Orthorhombic PbHgSe2 from first principles

This crystal was derived from SnHgS2 (P3m1) by replacing Sn by Pb, then replacing S by Se, then relaxing it anew from a structure of space group Pnma.

Method
VASP relaxed the cell in r2SCAN, with PBE PAW potentials (Se, Hg, Pb_d), a 450 eV cutoff, Gaussian smearing of 0.1 eV. That geometry also served for the hybrid HSE06 (VASP).

Computing times, on virtual CPUs of a shared AMD EPYC server
Method | k-points | One run
r2SCAN (VASP) | 3×7×2 | not given
r2SCAN (GPAW) | 3×7×2 | 11 min on 8 CPUs
SCAN (VASP) | 3×7×2 | not given
mTASK (VASP) | 3×7×2 | not given
PBE0 (VASP) | 2×4×1 | not given
HSE06 (VASP) | 4×8×2 | not given
One run is the wall time to compute the 16-atom cell from scratch, at fixed geometry with those k-points, plus any analysis of its bands, orbitals and charges, which differs between methods. HSE06 (VASP) takes its exact exchange from every second k-point along each axis. Semilocal runs correct the energies, forces and stresses of PBE0 (VASP) for a coarse k-mesh, and a single run's time leaves them out.

The HSE06 k-mesh misses a band edge, which was reached by a step of 0.16 eV along the r2SCAN bands. Spin-orbit coupling is left out of the properties listed below, though the crystal holds Hg and Pb.

Structure
The crystal is orthorhombic (Pnma). Its primitive cell in extended XYZ format, in Å:
16
Lattice="7.7535 0 0 0 4.181 0 0 0 14.2006" pbc="T T T"
Se 5.539 1.045 0.314
Se 2.214 3.136 13.887
Se 6.091 3.136 7.414
Se 1.663 1.045 6.787
Se 7.077 1.045 10.863
Se 0.677 3.136 3.337
Se 4.553 3.136 3.763
Se 3.2 1.045 10.438
Pb 7.086 1.045 4.923
Pb 0.668 3.136 9.278
Pb 4.544 3.136 12.023
Pb 3.209 1.045 2.178
Hg 4.867 1.045 8.492
Hg 2.886 3.136 5.708
Hg 6.763 3.136 1.392
Hg 0.99 1.045 12.809

Stability
At 0 K, the machine-learned potential PET-OMAD-S finds no imaginary vibration in a supercell of 32 atoms.

Properties
Band gap (eV): r2SCAN gives 0.94, HSE06 gives 1.31
Formation energy (eV/atom): r2SCAN gives −0.424
Volume per atom (Å³): r2SCAN gives 28.77
Harmonic-mean electron mass (m_e): r2SCAN gives 0.246

In r2SCAN the gap is indirect; the valence edge is mainly Se p. PBE0 typically makes a semiconductor's gap 0.5 eV too wide. The hybrid PBE0 in the program VASP disagrees on the band gap, giving 1.91 eV. PBEsol in the program GPAW disagrees on the band gap, giving 0.46 eV.